Er2CrZn8 (P4/mmm)

The starting structure is that of Tm2CoIn8 (P4/mmm), with Tm replaced by Er, Co replaced by Cr, and In replaced by Zn.

Method
VASP relaxed the atoms and the lattice in PBE, with PBE PAW potentials (Cr_pv, Zn, Er_3), a 520 eV cutoff, Gaussian smearing of 0.1 eV and 4×4×3 k-points along the computed cell's own vectors. The spins are collinear and spin–orbit coupling is left out, so no moment has an orbital part. An atom's moment is the part within a sphere round it, so the atoms' moments needn't add up to the cell's. In a test, such moments on V to Ni lay typically 0.2 to 0.4 μB from measured ordered moments. In a test, a search of spin orders like the one below ended with antiparallel spins for three in four known antiferromagnets, and with parallel ones for seven in eight ferromagnets.

Computing times, on virtual CPUs of a shared Intel Xeon server
Method | k-points | Work | Runs | Total CPU time
PBE (VASP) | 4×4×3 | 1 cell of 22 atoms, relaxed | 11 | 7.5 h
A total includes any relaxation, mostly from another method's geometry, and further runs for band edges, spin states, other properties or references, whose cells and meshes can differ.

A machine-learned potential finds that the relaxed structure, once disturbed, distorts and gains about 102 meV per atom or more. The 4f electrons of Er are frozen in the core, as in Er³⁺, so no computed moment includes theirs. By Hund's rules the free ion has 9 μB, from spin and orbit together, and a crystal's field can lower that. The PBE formation energy is against the pure elements, each relaxed by the same method, and has no fitted corrections. In a test on known compounds, such values lay typically 0.05 eV per atom from measured enthalpies, and over 0.18 in one case of ten. It doesn't show whether the crystal is stable against other compounds.

Structure
The crystal is tetragonal (P4/mmm). Its 22-atom cell in POSCAR format:
Er2CrZn8
1.0
-4.3323 -4.3323 0
-4.3323 4.3323 0
0 0 -11.0129
Cr Zn Er
2 16 4
Direct
0.5 0 0
0 0.5 0
0.75 0.75 0.8708
0.75 0.25 0.8708
0 0 0.3417
0.75 0.25 0.1292
0 0 0.6583
0.75 0.75 0.5
0.75 0.75 0.1292
0.75 0.25 0.5
0.25 0.25 0.8708
0.25 0.75 0.8708
0.5 0.5 0.3417
0.25 0.75 0.1292
0.5 0.5 0.6583
0.25 0.25 0.5
0.25 0.25 0.1292
0.25 0.75 0.5
0.5 0 0.6897
0.5 0 0.3103
0 0.5 0.6897
0 0.5 0.3103

Spin moments in μB, without the 4f electrons of Er, in the same order of atoms:
PBE: 3.19 −3.19 0.00 0.00 0.00 0.00 0.00 0.00 0.00 0.00 0.00 0.00 0.00 0.00 0.00 0.00 0.00 0.00 −0.17 −0.17 0.17 0.17

Results
Net spin moment of the 22-atom cell, without the 4f electrons of Er: PBE gives 0.00 μB
Formation energy: PBE gives −0.064 eV/atom
Volume: PBE gives 18.79 Å³ per atom

In PBE the state given has antiparallel spins that cancel, and no gap or one of under 0.1 eV. Its spins started with sizes of 3 μB on Cr. The cell was doubled to hold this order. The crystal was first relaxed from a start with parallel spins, and two other patterns of signs were then tried at that geometry. The lower lay 102 meV per atom of Cr below the first state, so it was relaxed in its turn and is the one given. The first had parallel spins, with a net moment of 5.83 μB for this cell. An order that wasn't tried may lie lower. The relaxation kept the symmetry of the atoms and their starting spins. Any distortions of under 0.02 Å were then averaged out.